Computed properties of Hf4ZnGaO2 (P-6m2)

This crystal was derived from Hf4ZnGaN2 (P-6m2) by replacing N by O.

Method
The geometry is from PBEsol (our DFT code, 420 eV cutoff) under symmetry constraints. Values from the machine-learned potential SevenNet-0 and SOGGA11 (VASP) follow a separate relaxation.

Computing times, on virtual CPUs of a shared AMD EPYC server
Method | k-points | One run
PBEsol (our DFT code) | 13×13×3 | 44 s on 1 CPU
SOGGA11 (VASP) | 13×13×3 | not given
SevenNet-0 | n/a | under 1 s on 1 CPU
One run is the wall time to compute the 8-atom cell from scratch, at fixed geometry with those k-points, plus any analysis of its bands, orbitals and charges, which differs between methods.

A machine-learned potential finds that this structure, once disturbed, distorts and gains at least 17 meV per atom. SOGGA11 is a GGA of the Minnesota family, which keeps the gradient expansion to second order and was otherwise fitted to molecules. The density of states is a broadened average over interpolated bands, and can be 20% or more from the value at the Fermi level itself.

Properties
Property | Method and value
Formation energy (eV/atom) | PBEsol gives −1.288, SevenNet-0 gives −1.226, SOGGA11 gives −1.111
Volume per atom (Å³) | PBEsol gives 15.13, SevenNet-0 gives 15.47, SOGGA11 gives 15.89
Bulk modulus (GPa) | PBEsol gives 153, SevenNet-0 gives 161
Density of states at E_F (states/eV per atom) | PBEsol gives 0.64, SOGGA11 gives 0.64
Shear modulus (GPa) | PBEsol gives 59, SevenNet-0 gives 69
Debye temperature from elasticity (K) | PBEsol gives 298, SevenNet-0 gives 323
Highest phonon at Γ (cm⁻¹) | PBEsol gives 422, SevenNet-0 gives 606

It has no band gap in PBEsol, and the states at the Fermi level are mainly Hf d.

Stability
At 0 K, PBEsol finds no imaginary vibration at the zone centre.

Structure
Hexagonal, P-6m2 (No. 187), with a = 3.187 Å, c = 13.760 Å
O 2h (1/3, 2/3, 0.2488)
Zn 1e (2/3, 1/3, 0)
Ga 1b (0, 0, 1/2)
Hf 2i (2/3, 1/3, 0.3434), 2g (0, 0, 0.1568)